Relaxed structures: Pb3SnS2Se2

A uniaxial stress strained Pb3SnS2Se2 along [100]. Positive strain is tensile. Indices refer to the conventional cell of the ordered crystal (Pmmm). On the tetragonal axes of the simpler crystal in which Sn and Pb aren't told apart, [100] is of the type <100>. The atoms and the rest of the lattice relaxed, so that the only stress is the imposed one.

Pb3SnS2Se2 (Pmmm), unstable to distortion according to a learned potential, relaxed in revPBE (our DFT code):
{"group": "Pmmm", "cell": {"a": 4.342, "b": 6.124, "c": 8.687}, "sites": [["Pb", "1a", 0, 0, 0], ["Pb", "2t", 0.5, 0.5, 0.2513], ["S", "2s", 0.5, 0, 0.2561], ["Se", "1e", 0, 0.5, 0], ["Se", "1g", 0, 0.5, 0.5], ["Sn", "1c", 0, 0, 0.5]]}

Pb3SnS2Se2 (Pmmm), unstable to distortion according to a learned potential, relaxed in r2SCAN (our DFT code):
{"group": "Pmmm", "cell": {"a": 4.277, "b": 6.034, "c": 8.558}, "sites": [["Pb", "1a", 0, 0, 0], ["Pb", "2t", 0.5, 0.5, 0.2512], ["S", "2s", 0.5, 0, 0.2562], ["Se", "1e", 0, 0.5, 0], ["Se", "1g", 0, 0.5, 0.5], ["Sn", "1c", 0, 0, 0.5]]}

Pb3SnS2Se2 (Pmmm), -1% uniaxial strain along [100], relaxed in PBE (VASP):
{"group": "Pmmm", "cell": {"a": 4.261, "b": 6.074, "c": 8.66}, "sites": [["Pb", "1a", 0, 0, 0], ["Pb", "2t", 0.5, 0.5, 0.2512], ["S", "2s", 0.5, 0, 0.2562], ["Se", "1e", 0, 0.5, 0], ["Se", "1g", 0, 0.5, 0.5], ["Sn", "1c", 0, 0, 0.5]]}

Pb3SnS2Se2 (Pmmm), -1% uniaxial strain along [100], relaxed in revPBE (our DFT code):
{"group": "Pmmm", "cell": {"a": 4.298, "b": 6.127, "c": 8.734}, "sites": [["Pb", "1a", 0, 0, 0], ["Pb", "2t", 0.5, 0.5, 0.2513], ["S", "2s", 0.5, 0, 0.2562], ["Se", "1e", 0, 0.5, 0], ["Se", "1g", 0, 0.5, 0.5], ["Sn", "1c", 0, 0, 0.5]]}

Pb3SnS2Se2 (Pmmm), -2% uniaxial strain along [100], relaxed in PBE (VASP):
{"group": "Pmmm", "cell": {"a": 4.218, "b": 6.076, "c": 8.71}, "sites": [["Pb", "1a", 0, 0, 0], ["Pb", "2t", 0.5, 0.5, 0.2512], ["S", "2s", 0.5, 0, 0.2562], ["Se", "1e", 0, 0.5, 0], ["Se", "1g", 0, 0.5, 0.5], ["Sn", "1c", 0, 0, 0.5]]}

Pb3SnS2Se2 (Pmmm), -2% uniaxial strain along [100], relaxed in revPBE (our DFT code):
{"group": "Pmmm", "cell": {"a": 4.255, "b": 6.13, "c": 8.781}, "sites": [["Pb", "1a", 0, 0, 0], ["Pb", "2t", 0.5, 0.5, 0.2513], ["S", "2s", 0.5, 0, 0.2562], ["Se", "1e", 0, 0.5, 0], ["Se", "1g", 0, 0.5, 0.5], ["Sn", "1c", 0, 0, 0.5]]}

Pb3SnS2Se2 (Pmmm), -3% uniaxial strain along [100], relaxed in PBE (VASP):
{"group": "Pmmm", "cell": {"a": 4.175, "b": 6.078, "c": 8.761}, "sites": [["Pb", "1a", 0, 0, 0], ["Pb", "2t", 0.5, 0.5, 0.2512], ["S", "2s", 0.5, 0, 0.2563], ["Se", "1e", 0, 0.5, 0], ["Se", "1g", 0, 0.5, 0.5], ["Sn", "1c", 0, 0, 0.5]]}

Pb3SnS2Se2 (Pmmm), -3% uniaxial strain along [100], relaxed in revPBE (our DFT code):
{"group": "Pmmm", "cell": {"a": 4.211, "b": 6.133, "c": 8.83}, "sites": [["Pb", "1a", 0, 0, 0], ["Pb", "2t", 0.5, 0.5, 0.2513], ["S", "2s", 0.5, 0, 0.2563], ["Se", "1e", 0, 0.5, 0], ["Se", "1g", 0, 0.5, 0.5], ["Sn", "1c", 0, 0, 0.5]]}

Pb3SnS2Se2 (Pmmm), -3% uniaxial strain along [100], relaxed in r2SCAN (our DFT code):
{"group": "Pmmm", "cell": {"a": 4.149, "b": 6.04, "c": 8.71}, "sites": [["Pb", "1a", 0, 0, 0], ["Pb", "2t", 0.5, 0.5, 0.2513], ["S", "2s", 0.5, 0, 0.2564], ["Se", "1e", 0, 0.5, 0], ["Se", "1g", 0, 0.5, 0.5], ["Sn", "1c", 0, 0, 0.5]]}

Pb3SnS2Se2 (Pmmm), -3% uniaxial strain along [100], other dimensions held, relaxed in PBE (VASP):
{"group": "Pmmm", "cell": {"a": 4.175, "b": 6.071, "c": 8.611}, "sites": [["Pb", "1a", 0, 0, 0], ["Pb", "2t", 0.5, 0.5, 0.2511], ["S", "2s", 0.5, 0, 0.2564], ["Se", "1e", 0, 0.5, 0], ["Se", "1g", 0, 0.5, 0.5], ["Sn", "1c", 0, 0, 0.5]]}

Pb3SnS2Se2 (Pmmm), -3% uniaxial strain along [100], other dimensions held, relaxed in revPBE (our DFT code):
{"group": "Pmmm", "cell": {"a": 4.211, "b": 6.124, "c": 8.689}, "sites": [["Pb", "1a", 0, 0, 0], ["Pb", "2t", 0.5, 0.5, 0.2512], ["S", "2s", 0.5, 0, 0.2563], ["Se", "1e", 0, 0.5, 0], ["Se", "1g", 0, 0.5, 0.5], ["Sn", "1c", 0, 0, 0.5]]}
